Relaxed structures: Nb3W3Mo

In Nb3W3Mo, one W atom in 12 (site 1 of 3) was replaced by Cr or Bi. All runs used one cell of 28 atoms, in which the atoms and the lattice relaxed.

Nb3W3Mo (Cm), relaxed in r2SCAN:
{"group": "Cm", "cell": {"a": 4.547, "b": 3.21, "c": 16.109, "beta": 98.08}, "sites": [["Mo", "2a", 0.1423, 0, 0.2848], ["Nb", "2a", 0.0709, 0.5, 0.1422], ["Nb", "2a", 0.2138, 0.5, 0.4277], ["Nb", "2a", 0.358, 0.5, 0.7156], ["W", "2a", 0.2859, 0, 0.5717], ["W", "2a", 0.4303, 0, 0.8605], ["W", "2a", 0.4988, 0.5, 0.9974]]}

Nb3W3Mo (Cm), relaxed in PBEsol:
{"group": "Cm", "cell": {"a": 4.511, "b": 3.191, "c": 16.01, "beta": 98.08}, "sites": [["Mo", "2a", 0.1424, 0, 0.285], ["Nb", "2a", 0.071, 0.5, 0.1425], ["Nb", "2a", 0.2137, 0.5, 0.4276], ["Nb", "2a", 0.3579, 0.5, 0.7155], ["W", "2a", 0.2858, 0, 0.5715], ["W", "2a", 0.4301, 0, 0.8602], ["W", "2a", 0.4991, 0.5, 0.9979]]}

Cr substituting for W (site 1 of 3) in Nb3W3Mo (Cm), 1 in 12, relaxed in r2SCAN:
28
Lattice="-3.2013 4.5317 -0.001 -3.2013 -4.5317 0.001 0 -2.2693 15.9117" pbc="T T T"
Nb -3.201 -2.264 2.24
Nb -4.818 0 2.217
Nb -1.585 0 2.217
Nb -3.201 2.264 2.239
Mo -3.201 -4.533 4.512
Mo -4.802 -2.267 4.513
Mo -1.601 -2.267 4.513
Mo -3.201 -0.001 4.516
Nb -3.201 -2.268 6.801
Nb -4.801 -0.001 6.799
Nb -1.601 -0.001 6.799
Nb -3.201 2.265 6.799
W -3.201 -4.534 9.105
W -4.802 -2.268 9.105
W -1.601 -2.268 9.105
W -3.201 -0.002 9.103
Nb -3.201 -2.269 11.407
Nb -4.802 -0.003 11.408
Nb -1.601 -0.003 11.408
Nb -3.201 2.263 11.406
W -3.201 -4.538 13.716
W -4.821 -2.269 13.736
W -1.582 -2.269 13.736
W -3.201 0 13.716
W -3.201 -2.27 15.875
W -4.802 -0.004 15.871
W -1.601 -0.004 15.871
Cr -3.201 2.262 15.851

Cr substituting for W (site 1 of 3) in Nb3W3Mo (Cm), 1 in 12, relaxed in PBEsol:
28
Lattice="-3.1817 4.4948 -0.0007 -3.1817 -4.4948 0.0007 0 -2.25 15.8152" pbc="T T T"
Nb -3.182 -2.246 2.229
Nb -4.787 0.001 2.21
Nb -1.576 0.001 2.21
Nb -3.182 2.248 2.229
Mo -3.182 -4.495 4.487
Mo -4.773 -2.248 4.486
Mo -1.591 -2.248 4.486
Mo -3.182 0 4.489
Nb -3.182 -2.248 6.758
Nb -4.772 -0.001 6.756
Nb -1.591 -0.001 6.756
Nb -3.182 2.247 6.756
W -3.182 -4.496 9.047
W -4.772 -2.249 9.047
W -1.591 -2.249 9.047
W -3.182 -0.002 9.045
Nb -3.182 -2.25 11.337
Nb -4.773 -0.003 11.336
Nb -1.591 -0.003 11.336
Nb -3.182 2.245 11.335
W -3.182 -4.5 13.629
W -4.79 -2.25 13.647
W -1.573 -2.25 13.647
W -3.182 0 13.628
W -3.182 -2.251 15.786
W -4.772 -0.003 15.782
W -1.591 -0.003 15.782
Cr -3.182 2.244 15.762

Bi substituting for W (site 1 of 3) in Nb3W3Mo (Cm), 1 in 12, relaxed in r2SCAN:
28
Lattice="-3.2353 4.5683 -0.0012 -3.2353 -4.5683 0.0012 0 -2.2884 16.0031" pbc="T T T"
Bi -3.235 -4.568 0.057
Nb -3.235 -2.293 2.289
Nb -3.235 2.289 2.292
Nb -4.795 -0.003 2.395
Nb -1.675 -0.003 2.395
Mo -3.235 -4.569 4.597
Mo -4.852 -2.287 4.589
Mo -1.618 -2.287 4.589
Mo -3.235 -0.004 4.598
Nb -3.235 -2.288 6.859
Nb -4.854 -0.002 6.857
Nb -1.616 -0.002 6.857
Nb -3.235 2.283 6.851
W -3.235 -4.571 9.135
W -4.854 -2.287 9.134
W -1.617 -2.287 9.134
W -3.235 -0.002 9.136
Nb -3.235 -2.285 11.424
Nb -4.854 -0.001 11.415
Nb -1.617 -0.001 11.415
Nb -3.235 2.281 11.416
W -3.235 -4.6 13.732
W -4.824 -2.286 13.682
W -1.647 -2.286 13.682
W -3.235 0.029 13.733
W -3.235 -2.289 15.916
W -4.853 -0.004 15.935
W -1.618 -0.004 15.935

Bi substituting for W (site 1 of 3) in Nb3W3Mo (Cm), 1 in 12, relaxed in PBEsol:
28
Lattice="-3.2137 4.5354 -0.0015 -3.2137 -4.5354 0.0015 0 -2.2728 15.9047" pbc="T T T"
Bi -3.214 -4.536 0.061
Nb -3.214 -2.275 2.284
Nb -3.214 2.271 2.287
Nb -4.763 -0.002 2.384
Nb -1.664 -0.002 2.384
Mo -3.214 -4.537 4.571
Mo -4.82 -2.271 4.563
Mo -1.608 -2.271 4.563
Mo -3.214 -0.003 4.573
Nb -3.214 -2.271 6.812
Nb -4.822 -0.002 6.813
Nb -1.605 -0.002 6.813
Nb -3.214 2.267 6.807
W -3.214 -4.538 9.076
W -4.822 -2.271 9.075
W -1.605 -2.271 9.075
W -3.214 -0.003 9.078
Nb -3.214 -2.269 11.348
Nb -4.821 -0.002 11.341
Nb -1.606 -0.002 11.341
Nb -3.214 2.264 11.344
W -3.214 -4.562 13.639
W -4.792 -2.271 13.593
W -1.635 -2.271 13.593
W -3.214 0.021 13.64
W -3.214 -2.273 15.827
W -4.821 -0.005 15.844
W -1.607 -0.005 15.844
